Hexagonal RbAuS from first principles

RbAuS was built from RbAgS (P-6m2) by replacing Ag by Au.

VASP relaxed the cell in r2SCAN, with PBE PAW potentials (S, Rb_sv, Au), a 520 eV cutoff, Gaussian smearing of 0.1 eV. That geometry also served for RPA@r2SCAN (VASP). A copy was also relaxed with PBEsol (Quantum ESPRESSO).

Computing times, on virtual CPUs of a shared Intel Xeon server
Method | k-points | One run
r2SCAN (VASP) | 10×10×8 | not given
r2SCAN (GPAW) | 10×10×8 | 3.1 min on 2 CPUs
PBEsol (Quantum ESPRESSO) | 10×10×8 | not given
MS2 (VASP) | 10×10×8 | not given
SCAN+rVV10 (VASP) | 10×10×8 | not given
HSE06 (VASP) | 10×10×8 | not given
RPA@r2SCAN (VASP) | n/a | not given
One run is the wall time to compute the 3-atom cell from scratch, at fixed geometry with those k-points, plus any analysis of its bands, orbitals and charges, which differs between methods. HSE06 (VASP) takes its exact exchange from every second k-point along each axis. The RPA's time for a cell covers about twenty starts of its program, on the primitive cell and several k-meshes, which count as one run.

A machine-learned potential finds that this structure, once disturbed, distorts and gains at least 138 meV per atom. The formation energy's elemental references include the S8 molecule. The RPA's numerical error is about 5 meV per atom in a crystal with a clear gap and 15 in one without, or at times three times that, so it doesn't resolve smaller differences. The density of states is a broadened average over interpolated bands, and can be 20% or more from the value at the Fermi level itself.

The crystal is hexagonal (P-6m2). Its primitive cell in POSCAR format:
RbAuS
1.0
4.3118 0 0
-2.1559 3.7341 0
0 0 4.9953
S Rb Au
1 1 1
Direct
0.6667 0.3333 0.5
0 0 0
0.3333 0.6667 0.5

At 0 K, PBEsol finds almost no stiffness against one strain, though local-orbital PBEsol in the program SIESTA finds no imaginary vibration at the zone centre.

Property | Method and value
Formation energy (eV/atom) | r2SCAN gives −0.733, PBEsol gives −0.623, RPA@r2SCAN gives −0.710
Volume per atom (Å³) | r2SCAN gives 26.81, PBEsol gives 26.04
Density of states at E_F (states/eV per atom) | r2SCAN gives 0.06, PBEsol gives 0.06

It has no band gap in r2SCAN, and the states at the Fermi level are mainly Au d and S p. It has none in HSE06 either.

A sample of this composition has been made, with a cell that fits Cmcm (Kathage et al., 1992).